Relaxed structures: Ag3CuIn8

A uniaxial stress strained Ag3CuIn8 along [100]. Positive strain is tensile. Indices refer to the conventional cell of the ordered crystal (C222). On the tetragonal axes of the simpler crystal in which Cu and Ag aren't told apart, [100] is of the type <001>. The atoms and the rest of the lattice relaxed, so that the only stress is the imposed one.

Ag3CuIn8 (C222), relaxed in PBE (VASP):
{"group": "C222", "cell": {"a": 5.723, "b": 9.732, "c": 9.762}, "sites": [["Ag", "2a", 0, 0, 0], ["Ag", "2c", 0, 0.5, 0.5], ["Ag", "2d", 0, 0, 0.5], ["Cu", "2b", 0, 0.5, 0], ["In", "4k", 0.25, 0.25, 0.0883], ["In", "4k", 0.25, 0.25, 0.4031], ["In", "8l", 0.2397, 0.4076, 0.7563]]}

Ag3CuIn8 (C222), -0.8% uniaxial strain along [100], relaxed in r2SCAN (VASP):
{"group": "C222", "cell": {"a": 5.54, "b": 9.558, "c": 9.811}, "sites": [["Ag", "2a", 0, 0, 0], ["Ag", "2c", 0, 0.5, 0.5], ["Ag", "2d", 0, 0, 0.5], ["Cu", "2b", 0, 0.5, 0], ["In", "4k", 0.25, 0.25, 0.0901], ["In", "4k", 0.25, 0.25, 0.4001], ["In", "8l", 0.2408, 0.4082, 0.756]]}

Ag3CuIn8 (C222), -0.8% uniaxial strain along [100], relaxed in PBE (VASP):
{"group": "C222", "cell": {"a": 5.679, "b": 9.745, "c": 9.803}, "sites": [["Ag", "2a", 0, 0, 0], ["Ag", "2c", 0, 0.5, 0.5], ["Ag", "2d", 0, 0, 0.5], ["Cu", "2b", 0, 0.5, 0], ["In", "4k", 0.25, 0.25, 0.0888], ["In", "4k", 0.25, 0.25, 0.4025], ["In", "8l", 0.2401, 0.4073, 0.7562]]}

Ag3CuIn8 (C222), -1.6% uniaxial strain along [100], relaxed in r2SCAN (VASP):
{"group": "C222", "cell": {"a": 5.495, "b": 9.537, "c": 9.903}, "sites": [["Ag", "2a", 0, 0, 0], ["Ag", "2c", 0, 0.5, 0.5], ["Ag", "2d", 0, 0, 0.5], ["Cu", "2b", 0, 0.5, 0], ["In", "4k", 0.25, 0.25, 0.0909], ["In", "4k", 0.25, 0.25, 0.399], ["In", "8l", 0.2417, 0.4086, 0.7557]]}

Ag3CuIn8 (C222), -1.6% uniaxial strain along [100], relaxed in PBE (VASP):
{"group": "C222", "cell": {"a": 5.633, "b": 9.741, "c": 9.87}, "sites": [["Ag", "2a", 0, 0, 0], ["Ag", "2c", 0, 0.5, 0.5], ["Ag", "2d", 0, 0, 0.5], ["Cu", "2b", 0, 0.5, 0], ["In", "4k", 0.25, 0.25, 0.0897], ["In", "4k", 0.25, 0.25, 0.4015], ["In", "8l", 0.2407, 0.4073, 0.756]]}

Ag3CuIn8 (C222), -2.4% uniaxial strain along [100], relaxed in r2SCAN (VASP):
{"group": "C222", "cell": {"a": 5.451, "b": 9.549, "c": 9.942}, "sites": [["Ag", "2a", 0, 0, 0], ["Ag", "2c", 0, 0.5, 0.5], ["Ag", "2d", 0, 0, 0.5], ["Cu", "2b", 0, 0.5, 0], ["In", "4k", 0.25, 0.25, 0.0911], ["In", "4k", 0.25, 0.25, 0.3984], ["In", "8l", 0.2421, 0.4084, 0.7556]]}

Ag3CuIn8 (C222), -2.4% uniaxial strain along [100], relaxed in PBE (VASP):
{"group": "C222", "cell": {"a": 5.587, "b": 9.756, "c": 9.919}, "sites": [["Ag", "2a", 0, 0, 0], ["Ag", "2c", 0, 0.5, 0.5], ["Ag", "2d", 0, 0, 0.5], ["Cu", "2b", 0, 0.5, 0], ["In", "4k", 0.25, 0.25, 0.0903], ["In", "4k", 0.25, 0.25, 0.4009], ["In", "8l", 0.2412, 0.4072, 0.7559]]}

Ag3CuIn8 (C222), -2.4% uniaxial strain along [100], other dimensions held, relaxed in r2SCAN (VASP):
{"group": "C222", "cell": {"a": 5.451, "b": 9.535, "c": 9.781}, "sites": [["Ag", "2a", 0, 0, 0], ["Ag", "2c", 0, 0.5, 0.5], ["Ag", "2d", 0, 0, 0.5], ["Cu", "2b", 0, 0.5, 0], ["In", "4k", 0.25, 0.25, 0.0905], ["In", "4k", 0.25, 0.25, 0.3995], ["In", "8l", 0.2415, 0.4078, 0.7557]]}

Ag3CuIn8 (C222), -2.4% uniaxial strain along [100], other dimensions held, relaxed in PBE (VASP):
{"group": "C222", "cell": {"a": 5.587, "b": 9.733, "c": 9.763}, "sites": [["Ag", "2a", 0, 0, 0], ["Ag", "2c", 0, 0.5, 0.5], ["Ag", "2d", 0, 0, 0.5], ["Cu", "2b", 0, 0.5, 0], ["In", "4k", 0.25, 0.25, 0.0892], ["In", "4k", 0.25, 0.25, 0.4018], ["In", "8l", 0.2406, 0.4065, 0.7559]]}
